Relaxed structures: Hf2ZrC3

In Hf2ZrC3, every Zr atom was replaced by Ti or Ta. Each began in the structure of Hf2ZrC3, and the atoms and the lattice relaxed within its symmetry.

Hf2ZrC3 (I4/mmm), relaxed in BEEF-vdW (VASP):
{"group": "I4/mmm", "cell": {"a": 3.302, "c": 14.01}, "sites": [["C", "2a", 0, 0, 0], ["C", "4e", 0, 0, 0.3323], ["Hf", "4e", 0, 0, 0.1671], ["Zr", "2b", 0, 0, 0.5]]}

Hf2ZrC3 (I4/mmm), relaxed in r2SCAN+SOC (our DFT code):
{"group": "I4/mmm", "cell": {"a": 3.296, "c": 13.985}, "sites": [["C", "2a", 0, 0, 0], ["C", "4e", 0, 0, 0.3322], ["Hf", "4e", 0, 0, 0.1671], ["Zr", "2b", 0, 0, 0.5]]}

Hf2ZrC3 (I4/mmm), relaxed in HSE06 (our DFT code):
{"group": "I4/mmm", "cell": {"a": 3.294, "c": 13.972}, "sites": [["C", "2a", 0, 0, 0], ["C", "4e", 0, 0, 0.3326], ["Hf", "4e", 0, 0, 0.1669], ["Zr", "2b", 0, 0, 0.5]]}

Hf2TiC3 (I4/mmm), relaxed in BEEF-vdW (VASP):
{"group": "I4/mmm", "cell": {"a": 3.23, "c": 13.641}, "sites": [["C", "2a", 0, 0, 0], ["C", "4e", 0, 0, 0.3373], ["Hf", "4e", 0, 0, 0.1641], ["Ti", "2b", 0, 0, 0.5]]}

Hf2TiC3 (I4/mmm), relaxed in HSE06 (our DFT code):
{"group": "I4/mmm", "cell": {"a": 3.22, "c": 13.587}, "sites": [["C", "2a", 0, 0, 0], ["C", "4e", 0, 0, 0.3379], ["Hf", "4e", 0, 0, 0.1638], ["Ti", "2b", 0, 0, 0.5]]}

Hf2TaC3 (I4/mmm), relaxed in r2SCAN (our DFT code):
{"group": "I4/mmm", "cell": {"a": 3.238, "c": 13.694}, "sites": [["C", "2a", 0, 0, 0], ["C", "4e", 0, 0, 0.3369], ["Hf", "4e", 0, 0, 0.1661], ["Ta", "2b", 0, 0, 0.5]]}

Hf2TaC3 (I4/mmm), relaxed in BEEF-vdW (VASP):
{"group": "I4/mmm", "cell": {"a": 3.245, "c": 13.726}, "sites": [["C", "2a", 0, 0, 0], ["C", "4e", 0, 0, 0.3366], ["Hf", "4e", 0, 0, 0.1662], ["Ta", "2b", 0, 0, 0.5]]}

Hf2TaC3 (I4/mmm), relaxed in r2SCAN+SOC (our DFT code):
{"group": "I4/mmm", "cell": {"a": 3.236, "c": 13.685}, "sites": [["C", "2a", 0, 0, 0], ["C", "4e", 0, 0, 0.3368], ["Hf", "4e", 0, 0, 0.1661], ["Ta", "2b", 0, 0, 0.5]]}

Hf2TaC3 (I4/mmm), relaxed in HSE06 (our DFT code):
{"group": "I4/mmm", "cell": {"a": 3.234, "c": 13.676}, "sites": [["C", "2a", 0, 0, 0], ["C", "4e", 0, 0, 0.3371], ["Hf", "4e", 0, 0, 0.1662], ["Ta", "2b", 0, 0, 0.5]]}

Hf2TiC3 (I4/mmm), held on the lattice of Hf2ZrC3, relaxed in r2SCAN (our DFT code):
{"group": "I4/mmm", "cell": {"a": 3.298, "c": 13.994}, "sites": [["C", "2a", 0, 0, 0], ["C", "4e", 0, 0, 0.3377], ["Hf", "4e", 0, 0, 0.1631], ["Ti", "2b", 0, 0, 0.5]]}

Hf2TiC3 (I4/mmm), held on the lattice of Hf2ZrC3, relaxed in PBEsol (our DFT code):
{"group": "I4/mmm", "cell": {"a": 3.272, "c": 13.884}, "sites": [["C", "2a", 0, 0, 0], ["C", "4e", 0, 0, 0.3376], ["Hf", "4e", 0, 0, 0.1635], ["Ti", "2b", 0, 0, 0.5]]}

Hf2TiC3 (I4/mmm), held on the lattice of Hf2ZrC3, relaxed in BEEF-vdW (VASP):
{"group": "I4/mmm", "cell": {"a": 3.302, "c": 14.01}, "sites": [["C", "2a", 0, 0, 0], ["C", "4e", 0, 0, 0.3374], ["Hf", "4e", 0, 0, 0.1635], ["Ti", "2b", 0, 0, 0.5]]}

Hf2TiC3 (I4/mmm), held on the lattice of Hf2ZrC3, relaxed in r2SCAN+SOC (our DFT code):
{"group": "I4/mmm", "cell": {"a": 3.296, "c": 13.985}, "sites": [["C", "2a", 0, 0, 0], ["C", "4e", 0, 0, 0.3376], ["Hf", "4e", 0, 0, 0.1632], ["Ti", "2b", 0, 0, 0.5]]}

Hf2TiC3 (I4/mmm), held on the lattice of Hf2ZrC3, relaxed in HSE06 (our DFT code):
{"group": "I4/mmm", "cell": {"a": 3.294, "c": 13.972}, "sites": [["C", "2a", 0, 0, 0], ["C", "4e", 0, 0, 0.3384], ["Hf", "4e", 0, 0, 0.163], ["Ti", "2b", 0, 0, 0.5]]}
